Relaxed structures: VPd3

In VPd3, one Pd atom in 24 was replaced by Be or Y. All runs used one cell of 32 atoms, in which the atoms and the lattice relaxed.

Be substituting for Pd in VPd3 (Pm-3m), 1 in 24, spin-polarized, relaxed in r2SCAN:
{"group": "P4/mmm", "cell": {"a": 7.79, "c": 7.634}, "sites": [["Be", "1a", 0, 0, 0], ["Pd", "1b", 0, 0, 0.5], ["Pd", "1c", 0.5, 0.5, 0], ["Pd", "1d", 0.5, 0.5, 0.5], ["Pd", "2e", 0, 0.5, 0.5], ["Pd", "2f", 0, 0.5, 0], ["Pd", "8s", 0, 0.2446, 0.2366], ["Pd", "8t", 0.2489, 0.5, 0.2514], ["V", "4j", 0.2551, 0.2551, 0], ["V", "4k", 0.2479, 0.2479, 0.5]]}

Be substituting for Pd in VPd3 (Pm-3m), 1 in 24, spin-polarized, relaxed in PBEsol:
{"group": "P4/mmm", "cell": {"a": 7.701, "c": 7.559}, "sites": [["Be", "1a", 0, 0, 0], ["Pd", "1b", 0, 0, 0.5], ["Pd", "1c", 0.5, 0.5, 0], ["Pd", "1d", 0.5, 0.5, 0.5], ["Pd", "2e", 0, 0.5, 0.5], ["Pd", "2f", 0, 0.5, 0], ["Pd", "8s", 0, 0.245, 0.2376], ["Pd", "8t", 0.249, 0.5, 0.2511], ["V", "4j", 0.2549, 0.2549, 0], ["V", "4k", 0.2488, 0.2488, 0.5]]}

Y substituting for Pd in VPd3 (Pm-3m), 1 in 24, spin-polarized, relaxed in r2SCAN:
{"group": "P4/mmm", "cell": {"a": 7.885, "c": 7.749}, "sites": [["Pd", "1b", 0, 0, 0.5], ["Pd", "1c", 0.5, 0.5, 0], ["Pd", "1d", 0.5, 0.5, 0.5], ["Pd", "2e", 0, 0.5, 0.5], ["Pd", "2f", 0, 0.5, 0], ["Pd", "8s", 0, 0.2547, 0.2504], ["Pd", "8t", 0.2504, 0.5, 0.2527], ["V", "4j", 0.2677, 0.2677, 0], ["V", "4k", 0.2489, 0.2489, 0.5], ["Y", "1a", 0, 0, 0]]}

Y substituting for Pd in VPd3 (Pm-3m), 1 in 24, spin-polarized, relaxed in PBEsol:
{"group": "P4/mmm", "cell": {"a": 7.787, "c": 7.666}, "sites": [["Pd", "1b", 0, 0, 0.5], ["Pd", "1c", 0.5, 0.5, 0], ["Pd", "1d", 0.5, 0.5, 0.5], ["Pd", "2e", 0, 0.5, 0.5], ["Pd", "2f", 0, 0.5, 0], ["Pd", "8s", 0, 0.2546, 0.2524], ["Pd", "8t", 0.2502, 0.5, 0.2529], ["V", "4j", 0.2668, 0.2668, 0], ["V", "4k", 0.2483, 0.2483, 0.5], ["Y", "1a", 0, 0, 0]]}
